Relaxed structures: SnAsF

In SnAsF, every As atom was replaced by P, Sb or Bi. Each began in the structure of SnAsF, and the atoms and the lattice relaxed within its symmetry.

SnPF (P3m1), held on the lattice of SnAsF, relaxed in PBE+D3(BJ) (VASP):
{"group": "P3m1", "cell": {"a": 3.977, "c": 4.685}, "sites": [["F", "1a", 0, 0, 0.749], ["P", "1c", "2/3", "1/3", 0.2393], ["Sn", "1b", "1/3", "2/3", 0.0117]]}
